CdSbSe2Cl (C2/m)

CdSbSe2Cl was modelled from CdSbS2Cl (C2/m) by replacing S by Se.

HSE06: hybrid DFT (our DFT code), gave the structure
r2SCAN: meta-GGA DFT (our DFT code), relaxed for itself
MACE-MPA-0: machine-learned potential, relaxed for itself
r2SCAN+D3(BJ)-ATM: meta-GGA DFT (our DFT code), relaxed for itself

Computing times, on virtual CPUs of a shared AMD EPYC server
Method | k-points | One run
HSE06 (our DFT code) | 4×4×2 | 83 s on 2 CPUs
r2SCAN (our DFT code) | 7×7×3 | 2.5 min on 1 CPU
r2SCAN+D3(BJ)-ATM (our DFT code) | 7×7×3 | 81 s on 1 CPU
MACE-MPA-0 | n/a | under 1 s on 1 CPU
One run is the wall time to compute the 10-atom cell from scratch, at fixed geometry with those k-points, plus any analysis of its bands, orbitals and charges, which differs between methods. Semilocal runs correct the energies, forces and stresses of HSE06 (our DFT code) for a coarse k-mesh, and a single run's time leaves them out.

Spin-orbit coupling is left out of the properties listed below, though the crystal holds Sb. The HSE06 k-mesh is coarse, which can put its gap about 0.05 eV off.

The crystal is monoclinic (C2/m). Its primitive cell in POSCAR format:
CdSbSe2Cl
1.0
6.8065 -1.9925 -0.1215
6.8065 1.9925 -0.1215
-0.1988 0 10.16
Se Cl Cd Sb
4 2 2 2
Direct
0.0906 0.0906 0.7472
0.9094 0.9094 0.2528
0.3575 0.3575 0.5513
0.6425 0.6425 0.4487
0.3869 0.3869 0.915
0.6131 0.6131 0.085
0 0 0
0 0 0.5
0.2828 0.2828 0.3127
0.7172 0.7172 0.6872

Sb has 5 Se at 2.59 to 3.12 Å.

Property | HSE06 | r2SCAN | MACE-MPA-0 | r2SCAN+D3(BJ)-ATM
Band gap (eV) | 1.86 | 1.48 | n/a | 1.49
Formation energy (eV/atom) | −0.636 | −0.690 | −0.602 | −0.702
Volume per atom (Å³) | 27.55 | 27.10 | 28.98 | 26.37
Bulk modulus (GPa) | 23 | 28 | 15 | n/a
Harmonic-mean electron mass (m_e) | n/a | 0.286 | n/a | 0.282
Harmonic-mean hole mass (m_e) | n/a | 0.87 | n/a | n/a

In HSE06 the gap is direct. LDA in the program VASP disagrees on the band gap, giving 0.98 eV.

At 0 K, PBEsol in our DFT code finds no imaginary vibration at the zone centre.